Cubic CdAg2Sn from first principles

This crystal was built from HgZn2Pb (F-43m; itself made from LiIn by substitution) by replacing Pb by Sn, then replacing Hg by Cd, then replacing Zn by Ag.

Method
We optimised the atoms and lattice with plane-wave PBEsol in GPAW, keeping the symmetry. For comparison we relaxed it with the machine-learned potential PET-OMat-S.

Computing times, on virtual CPUs of a shared server
Method | k-points | One run
PBEsol (GPAW) | 10×10×10 | 1.8 min on 2 CPUs
PET-OMat-S | n/a | under 1 s on 1 CPU
One run is the wall time to compute the 4-atom cell from scratch, at fixed geometry with those k-points, plus any analysis of its bands, orbitals and charges, which differs between methods.

A machine-learned potential finds that this structure, once disturbed, distorts and gains at least 86 meV per atom. The density of states is a broadened average over interpolated bands, and can be 20% or more from the value at the Fermi level itself. In a related crystal, the density of states at E_F still moved on a denser k-mesh. The Fermi velocity is from interpolated bands, which at times puts it 10 to 20% too low.

Structure
data_CdAg2Sn
_symmetry_space_group_name_H-M 'F-43m'
_symmetry_Int_Tables_number 216
_cell_length_a 6.814
_cell_length_b 6.814
_cell_length_c 6.814
_cell_angle_alpha 90
_cell_angle_beta 90
_cell_angle_gamma 90
loop_
_atom_site_label
_atom_site_fract_x
_atom_site_fract_y
_atom_site_fract_z
Ag1 0 0 0.5
Ag2 0.25 0.25 0.75
Cd1 0.25 0.25 0.25
Sn1 0 0 0

Properties
Property | PBEsol | PET-OMat-S
Formation energy (eV/atom) | 0.083 | 0.074
Volume per atom (Å³) | 19.78 | 21.29
Density of states at E_F (states/eV per atom) | 0.35 | n/a
Mean Fermi velocity (10⁵ m/s) | 9.6 | n/a

It has no band gap in PBEsol.

Stability
At 0 K, PET-OMat-S finds it unstable against strain. In PBEsol it is unstable against its elements.